Relaxed structures: Pd3Ni4

The amount of Li in Pd3Ni4 was varied, by putting it in place of one Pd atom (next to 3 Ni and 9 Pd) in cells of 28 and 14 atoms. In each cell the atoms and the lattice relaxed.

Pd3Ni4 (R-3m), spin-polarized, relaxed in PBE:
{"group": "R-3m", "cell": {"a": 2.659, "c": 44.646}, "sites": [["Ni", "6c", 0, 0, 0.1447], ["Ni", "6c", 0, 0, 0.4349], ["Pd", "3a", 0, 0, 0], ["Pd", "6c", 0, 0, 0.2797]]}

Li substituting for Pd (next to 3 Ni and 9 Pd) in Pd3Ni4 (R-3m), 8.33% Li, spin-polarized, relaxed in PBE:
{"group": "R3m", "cell": {"a": 5.288, "c": 44.657}, "sites": [["Li", "3a", 0, 0, 0.2174], ["Ni", "3a", 0, 0, 0.0652], ["Ni", "3a", 0, 0, 0.3552], ["Ni", "3a", 0, 0, 0.6451], ["Ni", "3a", 0, 0, 0.9344], ["Ni", "9b", 0.001, 0.5005, 0.0652], ["Ni", "9b", 0.0011, 0.5005, 0.9346], ["Ni", "9b", 0.1668, 0.3337, 0.9779], ["Ni", "9b", 0.1669, 0.3339, 0.6886], ["Pd", "3a", 0, 0, 0.501], ["Pd", "3a", 0, 0, 0.7795], ["Pd", "9b", 0.1667, 0.3334, 0.5537], ["Pd", "9b", 0.1667, 0.3334, 0.1135], ["Pd", "9b", 0.1668, 0.3335, 0.8339]]}

Li substituting for Pd (next to 3 Ni and 9 Pd) in Pd3Ni4 (R-3m), 16.7% Li, spin-polarized, relaxed in PBE:
14
Lattice="-2.6427 0 0 1.3214 -2.2887 0 1.3214 -0.7629 29.6668" pbc="T T T"
Pd 1.321 -2.289 0.151
Li 0 -1.526 2.289
Ni -1.321 -0.763 4.426
Ni 1.321 -2.289 6.368
Ni 0 -1.526 8.325
Ni -1.321 -0.763 10.256
Pd 1.321 -2.289 12.412
Pd 0 -1.526 14.82
Pd -1.321 -0.763 17.228
Ni 1.321 -2.289 19.381
Ni 0 -1.526 21.316
Ni -1.321 -0.763 23.28
Ni 1.321 -2.289 25.211
Pd 0 -1.526 27.371
